Relaxed structures: TeSe

One point defect at a time was put into TeSe: Se vacancy; Cu interstitial. The perfect cell has 24 atoms. Its lattice was held, and the atoms relaxed.

TeSe (P3221), relaxed in PBE+D3(BJ) (VASP):
{"group": "P3_221", "cell": {"a": 4.169, "c": 11.128}, "sites": [["Se", "3a", 0, 0.7575, "1/3"], ["Te", "3b", 0, 0.708, "5/6"]]}

A neutral Se vacancy in TeSe (P3221), 24-atom cell, relaxed in PBE+D3(BJ) (VASP):
23
Lattice="8.3383 0 0 -4.1691 7.2211 0 0 0 11.1283" pbc="T T T"
Se 1.541 2.601 0.058
Se 5.774 2.711 0.104
Se 3.64 6.233 0.068
Te -0.84 3.598 1.929
Te -2.956 7.125 1.899
Te 3.272 3.515 1.976
Te 1.288 7.147 2.004
Se 3.65 0.766 3.77
Se 1.595 4.34 3.848
Se 5.75 4.42 3.776
Te 7.722 0.61 3.961
Te 5.583 2.496 5.62
Te 1.423 2.36 5.652
Te -0.64 6.066 5.665
Se -1.09 3.536 7.5
Se 3.074 3.594 7.454
Se 1.015 7.132 7.47
Se -3.153 7.108 7.563
Te 3.643 1.043 9.334
Te 7.781 0.955 9.331
Te 1.457 4.574 9.291
Te 5.603 4.667 9.284
Se -0.506 6.316 11.085

A neutral Cu interstitial in TeSe (P3221), 24-atom cell, relaxed in PBE+D3(BJ) (VASP):
25
Lattice="8.3383 0 0 -4.1691 7.2211 0 0 0 11.1283" pbc="T T T"
Te 3.39 3.612 1.832
Te -1.086 3.822 1.774
Te 5.47 0 1.853
Te -2.902 7.139 1.876
Cu 0.931 2.425 2.404
Se 3.739 0.799 3.734
Se 7.816 0.776 3.788
Se 1.622 4.429 3.784
Se 5.657 4.465 3.861
Te 5.63 2.434 5.619
Te 1.489 2.458 5.623
Te -0.607 6.086 5.583
Te 3.567 6.034 5.659
Se 1.049 0.005 7.438
Se -1.077 3.603 7.418
Se 3.109 3.599 7.419
Se 1.057 7.206 7.396
Te 3.589 1.145 9.241
Te -2.705 4.726 9.231
Te 1.484 4.787 9.23
Te -0.596 1.118 9.272
Se 5.679 2.733 11.034
Se 1.677 2.816 11.027
Se -0.45 6.432 11.092
Se 3.681 6.389 11.091
